CuNi2O4 (Fd-3m)

The starting structure is Materials Project mp-756271.

Method
VASP relaxed the atoms and the lattice in PBE+U, with PBE PAW potentials (O, Ni_pv, Cu), a 520 eV cutoff, Gaussian smearing of 0.05 eV, U = 6.2 eV on Ni d and 5×5×5 k-points along the computed cell's own vectors. r2SCAN was run once at that geometry, with no U, from the same starting spins. The spins are collinear and spin–orbit coupling is left out, so no moment has an orbital part. An atom's moment is the part within a sphere round it, so the atoms' moments needn't add up to the cell's. In a test, such moments on V to Ni lay typically 0.2 to 0.4 μB from measured ordered moments. In a test, a search of spin orders like the one below ended with antiparallel spins for three in four known antiferromagnets, and with parallel ones for seven in eight ferromagnets.

Computing times, on virtual CPUs of a shared Intel Xeon server
Method | k-points | Work | Runs | Total CPU time
PBE+U (VASP) | 5×5×5 | 1 cell of 14 atoms, relaxed | 10 | 2.5 h
r2SCAN (VASP) | 5×5×5 | 1 cell of 14 atoms, fixed geometry | 1 | 12 min
A total includes any relaxation, mostly from another method's geometry, and further runs for band edges, spin states, other properties or references, whose cells and meshes can differ.

In a metal, r2SCAN tends to overstate moments. The PBE+U formation energy is against the pure elements, each relaxed by the same method but with no U on Ni. It includes the fitted corrections of Wang et al. (2021) that the Materials Project uses: −0.687 eV for each O and −2.541 eV for each Ni. In a test on known compounds, such values lay typically 0.05 eV per atom from measured enthalpies, and over 0.18 in one case of ten. It doesn't show whether the crystal is stable against other compounds.

Results
Net spin moment of the 14-atom cell: PBE+U gives 2.00 μB, r2SCAN gives 2.00 μB
Formation energy: PBE+U gives −0.994 eV/atom
Volume: PBE+U gives 10.15 Å³ per atom

In PBE+U the state given has antiparallel spins that don't cancel, and no gap or one of under 0.1 eV. Its spins started with sizes of 1 μB on Ni and 1 μB on Cu. The crystal was first relaxed from a start with parallel spins, and two other patterns of signs were then tried at that geometry. The first state is the one given. The nearest other had antiparallel spins that cancel, and lay 59 meV per atom of Cu or Ni above it. An order that wasn't tried may lie lower. The relaxation kept the symmetry of the atoms and their starting spins. Any distortions of under 0.02 Å were then averaged out.

Structure
The crystal is cubic (Fd-3m). Its 14-atom cell in extended XYZ format, in Å:
14
Lattice="0 4.1412 4.1412 4.1412 0 4.1412 4.1412 4.1412 0" pbc="T T T"
O 7.325 5.099 5.099
O 5.099 7.325 5.099
O 5.254 3.029 5.254
O 5.254 5.254 3.029
O 3.029 5.254 5.254
O 3.029 3.029 3.029
O 7.325 7.325 7.325
O 5.099 5.099 7.325
Ni 3.106 3.106 1.035
Ni 1.035 1.035 1.035
Ni 3.106 1.035 3.106
Ni 1.035 3.106 3.106
Cu 4.141 4.141 4.141
Cu 6.212 6.212 6.212

Spin moments in μB, in the same order of atoms:
PBE+U: −0.27 −0.27 −0.27 −0.27 −0.27 −0.27 −0.27 −0.27 1.47 1.47 1.47 1.47 −0.72 −0.72
r2SCAN: −0.10 −0.10 −0.10 −0.10 −0.10 −0.10 −0.10 −0.10 0.98 0.98 0.98 0.98 −0.56 −0.56